Relaxed structures: Sc2LaAlO6

Hydrostatic pressure was applied to Sc2LaAlO6. The atoms and the lattice relaxed at each pressure.

Sc2LaAlO6 (R3), at 3 GPa, relaxed in PBE (Quantum ESPRESSO):
{"group": "R3", "cell": {"a": 5.395, "c": 14.32}, "sites": [["Al", "3a", 0, 0, 0.6546], ["La", "3a", 0, 0, 0.1122], ["O", "9b", 0.0101, 0.3404, 0.2606], ["O", "9b", 0.0974, 0.7322, 0.4156], ["Sc", "3a", 0, 0, 0.3435], ["Sc", "3a", 0, 0, 0.861]]}

Sc2LaAlO6 (R3), at 6 GPa, relaxed in PBE (Quantum ESPRESSO):
{"group": "R3", "cell": {"a": 5.368, "c": 14.213}, "sites": [["Al", "3a", 0, 0, 0.6543], ["La", "3a", 0, 0, 0.112], ["O", "9b", 0.011, 0.3406, 0.2604], ["O", "9b", 0.0983, 0.7335, 0.416], ["Sc", "3a", 0, 0, 0.3434], ["Sc", "3a", 0, 0, 0.861]]}

Sc2LaAlO6 (R3), at 9 GPa, relaxed in PBE (Quantum ESPRESSO):
{"group": "R3", "cell": {"a": 5.343, "c": 14.113}, "sites": [["Al", "3a", 0, 0, 0.6542], ["La", "3a", 0, 0, 0.1117], ["O", "9b", 0.0118, 0.3409, 0.2602], ["O", "9b", 0.0991, 0.7348, 0.4164], ["Sc", "3a", 0, 0, 0.3433], ["Sc", "3a", 0, 0, 0.8611]]}

Sc2LaAlO6 (R3), at 12 GPa, relaxed in PBE (Quantum ESPRESSO):
{"group": "R3", "cell": {"a": 5.32, "c": 14.02}, "sites": [["Al", "3a", 0, 0, 0.346], ["La", "3a", 0, 0, 0.8886], ["O", "9b", 0.0048, 0.3256, 0.4067], ["O", "9b", 0.0306, 0.5974, 0.9166], ["Sc", "3a", 0, 0, 0.1388], ["Sc", "3a", 0, 0, 0.6568]]}
